CrRh2Ni9 (P4/mmm)

CrRh2Ni9 was built from CrCo2Ni9 (P4/mmm) by replacing Co by Rh.

VASP relaxed the cell in PBEsol, with PBE PAW potentials (Cr_pv, Ni, Rh_pv), a 500 eV cutoff, Gaussian smearing of 0.1 eV. That geometry also served for the hybrid HSE06 (our DFT code). A copy was also relaxed with the machine-learned potential MACE-MPA-0.

Computing times, on virtual CPUs of a shared AMD EPYC server
Method | k-points | One run
PBEsol (VASP) | 9×9×3 | not given
MGGAC (VASP) | 9×9×3 | not given
r2SCAN (our DFT code) | 9×9×3 | 1.9 min on 2 CPUs
HSE06 (our DFT code) | 9×9×3 | 59 s on 16 CPUs
HISS (our DFT code) | 9×9×3 | 78 s on 16 CPUs
MACE-MPA-0 | n/a | under 1 s on 1 CPU
PBEsol+DMFT (w2dynamics) | 10×10×4 | not given
One run is the wall time to compute the 12-atom cell from scratch, at fixed geometry with those k-points, plus any analysis of its bands, orbitals and charges, which differs between methods. DMFT's k-points and times are for primitive cells, which can have fewer atoms, and one run covers its bands and all the iterations of its loop.

The anisotropy is the energy with the spins across an axis, as a mean over such directions, less that with them along it. Here that axis is the crystal's main axis of symmetry. It is the spin-orbit part alone, with no dipolar or shape energy, for a perfectly ordered crystal at 0 K, from the magnetic force theorem on a finer k-mesh than the one listed (in the first method, 18×18×6). In tests on 17 metals, PBEsol gave the measured sign for 16, but came within a factor of two for only 10. HSE06 tends to make a metal's bands too wide and its moments too large, so a GGA is often nearer to measurement. The spins were started parallel, and another order may lie lower.

The crystal is tetragonal, P4/mmm (No. 123), with a = 3.532 Å, c = 10.594 Å. Its sites are Cr 1a (0, 0, 0); Rh 2g (0, 0, 0.3332); Ni 1c (1/2, 1/2, 0), 2e (0, 1/2, 1/2), 2h (1/2, 1/2, 0.3287), 4i (0, 1/2, 0.1600).

Property | Method and value
Spin moment per atom (μB) | PBEsol gives 0.25, HSE06 gives 1.10
Volume per atom (Å³) | PBEsol gives 11.01, MACE-MPA-0 gives 11.69
Magnetocrystalline anisotropy (positive for an easy axis), in meV/atom | PBEsol gives 0.019
Magnetocrystalline anisotropy per volume (positive for an easy axis), in MJ/m³ | PBEsol gives 0.28

It has no band gap in PBEsol, and the states at the Fermi level are mainly Ni d. It has none in HSE06 or HISS either. Dynamical mean-field theory (PBEsol+DMFT in w2dynamics; U = 4.5 eV and J = 0.7 eV on Cr d; U = 8.5 eV and J = 0.93 eV on Ni d; U = 4.5 eV and J = 0.67 eV on Rh d) describes the paramagnet at 600 K. Such results depend on U and J. The paramagnet is a metal whose quasiparticles are damped, so its mass enhancement is rough. It has a mass enhancement of 2.2 and unscreened d moments of up to 2.1 μB.

At 0 K, PBEsol in our DFT code finds no imaginary vibration at the zone centre.